Relaxed structures: BaSr3O4

In BaSr3O4, a fraction x of the Sr atoms was replaced by Ca. Every composition used one cell of 8 atoms with 3 of these sites, and the atoms and the lattice relaxed.

BaSr3O4 (Cmmm), relaxed in HSE06 (our DFT code):
{"group": "Cmmm", "cell": {"a": 7.438, "b": 10.506, "c": 3.711}, "sites": [["Ba", "2a", 0, 0, 0], ["O", "4h", 0.2396, 0.5, 0.5], ["O", "4i", 0, 0.2547, 0], ["Sr", "2b", 0, 0.5, 0], ["Sr", "4f", 0.25, 0.25, 0.5]]}

BaSr3O4 (Cmmm), relaxed in PBEsol+D3(BJ) (VASP):
{"group": "Cmmm", "cell": {"a": 7.336, "b": 10.36, "c": 3.658}, "sites": [["Ba", "2a", 0, 0, 0], ["O", "4h", 0.2395, 0.5, 0.5], ["O", "4i", 0, 0.2548, 0], ["Sr", "2b", 0, 0.5, 0], ["Sr", "4f", 0.25, 0.25, 0.5]]}

BaSr3O4 (Cmmm), relaxed in TPSS (VASP):
{"group": "Cmmm", "cell": {"a": 7.474, "b": 10.557, "c": 3.728}, "sites": [["Ba", "2a", 0, 0, 0], ["O", "4h", 0.2397, 0.5, 0.5], ["O", "4i", 0, 0.2546, 0], ["Sr", "2b", 0, 0.5, 0], ["Sr", "4f", 0.25, 0.25, 0.5]]}

BaSr3O4 (Cmmm), relaxed in SCAN+rVV10 (VASP):
{"group": "Cmmm", "cell": {"a": 7.427, "b": 10.487, "c": 3.704}, "sites": [["Ba", "2a", 0, 0, 0], ["O", "4h", 0.2392, 0.5, 0.5], ["O", "4i", 0, 0.2549, 0], ["Sr", "2b", 0, 0.5, 0], ["Sr", "4f", 0.25, 0.25, 0.5]]}

BaSr2CaO4 (Cmmm), relaxed in PBEsol (our DFT code):
{"group": "Cmmm", "cell": {"a": 7.275, "b": 10.259, "c": 3.614}, "sites": [["Ba", "2a", 0, 0, 0], ["Ca", "2b", 0, 0.5, 0], ["O", "4h", 0.2303, 0.5, 0.5], ["O", "4i", 0, 0.2595, 0], ["Sr", "4f", 0.25, 0.25, 0.5]]}

BaSr2CaO4 (Cmmm), relaxed in PBEsol+D3(BJ) (VASP):
{"group": "Cmmm", "cell": {"a": 7.219, "b": 10.174, "c": 3.583}, "sites": [["Ba", "2a", 0, 0, 0], ["Ca", "2b", 0, 0.5, 0], ["O", "4h", 0.2296, 0.5, 0.5], ["O", "4i", 0, 0.2599, 0], ["Sr", "4f", 0.25, 0.25, 0.5]]}

BaSr2CaO4 (Cmmm), relaxed in TPSS (VASP):
{"group": "Cmmm", "cell": {"a": 7.356, "b": 10.374, "c": 3.656}, "sites": [["Ba", "2a", 0, 0, 0], ["Ca", "2b", 0, 0.5, 0], ["O", "4h", 0.2307, 0.5, 0.5], ["O", "4i", 0, 0.2593, 0], ["Sr", "4f", 0.25, 0.25, 0.5]]}

BaSr2CaO4 (Cmmm), relaxed in SCAN+rVV10 (VASP):
{"group": "Cmmm", "cell": {"a": 7.31, "b": 10.305, "c": 3.631}, "sites": [["Ba", "2a", 0, 0, 0], ["Ca", "2b", 0, 0.5, 0], ["O", "4h", 0.2301, 0.5, 0.5], ["O", "4i", 0, 0.2596, 0], ["Sr", "4f", 0.25, 0.25, 0.5]]}

BaSrCa2O4 (Cmmm), unstable to distortion according to a learned potential, relaxed in PBEsol (our DFT code):
{"group": "Cmmm", "cell": {"a": 7.2, "b": 10.147, "c": 3.588}, "sites": [["Ba", "2a", 0, 0, 0], ["Ca", "4f", 0.25, 0.25, 0.5], ["O", "4h", 0.2385, 0.5, 0.5], ["O", "4i", 0, 0.2549, 0], ["Sr", "2b", 0, 0.5, 0]]}

BaSrCa2O4 (Cmmm), unstable to distortion according to a learned potential, relaxed in r2SCAN (our DFT code):
{"group": "Cmmm", "cell": {"a": 7.251, "b": 10.223, "c": 3.614}, "sites": [["Ba", "2a", 0, 0, 0], ["Ca", "4f", 0.25, 0.25, 0.5], ["O", "4h", 0.2381, 0.5, 0.5], ["O", "4i", 0, 0.255, 0], ["Sr", "2b", 0, 0.5, 0]]}

BaSrCa2O4 (Cmmm), unstable to distortion according to a learned potential, relaxed in PBEsol+D3(BJ) (VASP):
{"group": "Cmmm", "cell": {"a": 7.141, "b": 10.065, "c": 3.558}, "sites": [["Ba", "2a", 0, 0, 0], ["Ca", "4f", 0.25, 0.25, 0.5], ["O", "4h", 0.2387, 0.5, 0.5], ["O", "4i", 0, 0.2548, 0], ["Sr", "2b", 0, 0.5, 0]]}

BaSrCa2O4 (Cmmm), unstable to distortion according to a learned potential, relaxed in TPSS (VASP):
{"group": "Cmmm", "cell": {"a": 7.279, "b": 10.261, "c": 3.629}, "sites": [["Ba", "2a", 0, 0, 0], ["Ca", "4f", 0.25, 0.25, 0.5], ["O", "4h", 0.2389, 0.5, 0.5], ["O", "4i", 0, 0.2548, 0], ["Sr", "2b", 0, 0.5, 0]]}

BaSrCa2O4 (Cmmm), unstable to distortion according to a learned potential, relaxed in SCAN+rVV10 (VASP):
{"group": "Cmmm", "cell": {"a": 7.233, "b": 10.2, "c": 3.606}, "sites": [["Ba", "2a", 0, 0, 0], ["Ca", "4f", 0.25, 0.25, 0.5], ["O", "4h", 0.2385, 0.5, 0.5], ["O", "4i", 0, 0.2549, 0], ["Sr", "2b", 0, 0.5, 0]]}

BaCa3O4 (Cmmm), relaxed in PBEsol (our DFT code):
{"group": "Cmmm", "cell": {"a": 7.06, "b": 9.947, "c": 3.498}, "sites": [["Ba", "2a", 0, 0, 0], ["Ca", "2b", 0, 0.5, 0], ["Ca", "4f", 0.25, 0.25, 0.5], ["O", "4h", 0.2281, 0.5, 0.5], ["O", "4i", 0, 0.2596, 0]]}

BaCa3O4 (Cmmm), relaxed in PBEsol+D3(BJ) (VASP):
{"group": "Cmmm", "cell": {"a": 6.997, "b": 9.852, "c": 3.462}, "sites": [["Ba", "2a", 0, 0, 0], ["Ca", "2b", 0, 0.5, 0], ["Ca", "4f", 0.25, 0.25, 0.5], ["O", "4h", 0.2275, 0.5, 0.5], ["O", "4i", 0, 0.2599, 0]]}

BaCa3O4 (Cmmm), relaxed in TPSS (VASP):
{"group": "Cmmm", "cell": {"a": 7.137, "b": 10.057, "c": 3.538}, "sites": [["Ba", "2a", 0, 0, 0], ["Ca", "2b", 0, 0.5, 0], ["Ca", "4f", 0.25, 0.25, 0.5], ["O", "4h", 0.2286, 0.5, 0.5], ["O", "4i", 0, 0.2594, 0]]}

BaCa3O4 (Cmmm), relaxed in SCAN+rVV10 (VASP):
{"group": "Cmmm", "cell": {"a": 7.101, "b": 10.005, "c": 3.515}, "sites": [["Ba", "2a", 0, 0, 0], ["Ca", "2b", 0, 0.5, 0], ["Ca", "4f", 0.25, 0.25, 0.5], ["O", "4h", 0.2281, 0.5, 0.5], ["O", "4i", 0, 0.2597, 0]]}
